Relaxed structures: BaCaGa4O8

The amount of Cl in BaCaGa4O8 was varied, by putting it in place of one O atom (site 1 of 3) in cells of 28 and 14 atoms. In each cell the atoms and the lattice relaxed.

Cl substituting for O (site 1 of 3) in BaCaGa4O8 (Imm2), 6.25% Cl, relaxed in PBEsol (VASP):
28
Lattice="4.0437 4.5499 2.6175 4.2582 -4.7462 2.624 8.3591 -0.189 -5.3319" pbc="T T T"
Ga 10.918 1.021 -3.167
Ga 10.828 -1.906 -2.91
O 12.494 1.483 -2.33
O 10.058 -3.417 -2.153
O 12.567 -1.925 -2.245
O 6.79 -0.029 -2.202
Cl 9.713 2.801 -2.207
O 10.166 -0.32 -2.149
Ca 12.177 -0.072 -0.57
Ca 4.181 -0.087 -0.381
Ga 10.139 -3.292 -0.288
Ga 6.521 2.909 -0.272
Ga 6.707 -3.29 -0.144
Ba 8.325 -0.167 0.091
Ga 9.986 2.943 0.118
O 2.38 1.459 0.357
O 8.44 -3.276 0.472
O 5.968 -1.688 0.479
O 10.79 -1.717 0.494
O 5.832 1.366 0.513
O 8.21 2.809 0.547
O 2.502 -1.53 0.566
O 10.709 1.329 0.589
Ga 5.903 -1.646 2.359
Ga 5.906 1.46 2.373
O 6.755 -0.098 2.943
O 9.91 -0.31 2.967
Ba 8.376 -0.206 5.091

Cl substituting for O (site 1 of 3) in BaCaGa4O8 (Imm2), 12.5% Cl, relaxed in PBEsol (VASP):
14
Lattice="0.0213 0.0037 -5.4419 4.4398 -4.8617 2.7076 -4.0316 -4.4934 -2.7009" pbc="T T T"
Ga -1.327 -3.397 -5.862
Ga -1.456 -6.298 -5.661
O 0.211 -2.865 -4.997
O 0.239 -6.38 -4.85
O -2.125 -4.725 -4.838
Ca -0.053 -4.467 -3.242
Ba -3.911 -4.499 -2.865
Cl 1.81 -6.415 -2.254
O -1.669 -3.006 -2.214
O -1.441 -6.051 -2.079
O 1.766 -3.263 -2.128
Ga 1.943 -3.1 -0.263
Ga 1.981 -6.206 0.124
O 2.801 -4.605 0.485
